Magnetic moments of Gd2ZnSb2 (Ibam)

The starting structure is that of Ba2ZnAs2 (Ibam), with Ba replaced by Gd, and As replaced by Sb.

Method
VASP relaxed the atoms and the lattice in PBE+U, with PBE PAW potentials (Zn, Sb, Gd), a 520 eV cutoff, Gaussian smearing of 0.1 eV, U = 6 eV on Gd f and 6×6×6 k-points along the computed cell's own vectors. The spins are collinear and spin–orbit coupling is left out, so no moment has an orbital part. An atom's moment is the part within a sphere round it, so the atoms' moments needn't add up to the cell's. In a test, a search of spin orders like the one below ended with antiparallel spins for three in four known antiferromagnets, and with parallel ones for seven in eight ferromagnets.

Computing times, on virtual CPUs of a shared server
Method | k-points | Work | Runs | Total CPU time
PBE+U (VASP) | 6×6×6 | 1 cell of 10 atoms, relaxed | 15 | 56 h
A total includes any relaxation, mostly from another method's geometry, and further runs for band edges, spin states, other properties or references, whose cells and meshes can differ.

The PBE+U formation energy is against the pure elements, each relaxed by the same method, and has no fitted corrections. In a test on known compounds, such values lay typically 0.05 eV per atom from measured enthalpies, and over 0.18 in one case of ten. It doesn't show whether the crystal is stable against other compounds.

Structure
The crystal is orthorhombic (Ibam). Its 10-atom cell in extended XYZ format, in Å:
10
Lattice="-3.2538 6.5349 3.2062 3.2538 -6.5349 3.2062 3.2538 6.5349 -3.2062" pbc="T T T"
Zn 0 6.535 1.603
Zn 3.254 0 1.603
Sb 1.667 -1.629 3.206
Sb 1.587 8.164 0
Sb 1.667 1.629 0
Sb 1.587 4.906 3.206
Gd 5.08 1.809 0
Gd -1.826 4.726 3.206
Gd 1.826 4.726 0
Gd 1.428 1.809 3.206

Spin moments in μB, in the same order of atoms:
PBE+U: 0.00 0.00 −0.01 0.01 −0.01 0.01 6.96 −6.96 6.96 −6.96

Results
Property | Method and value
Net spin moment of the 10-atom cell | PBE+U gives 0.00 μB
Formation energy | PBE+U gives −0.701 eV/atom
Volume | PBE+U gives 27.27 Å³ per atom

In PBE+U the state given has antiparallel spins that cancel, and no gap or one of under 0.1 eV. Its spins started with sizes of 7 μB on Gd. The crystal was first relaxed from a start with parallel spins, and two other patterns of signs were then tried at that geometry. The lower lay 10 meV per atom of Gd below the first state, so it was relaxed in its turn and is the one given. The first had parallel spins, with a net moment of 28.95 μB for this cell. So small a difference leaves the true order open. The relaxation kept the symmetry of the atoms and their starting spins. Any distortions of under 0.02 Å were then averaged out.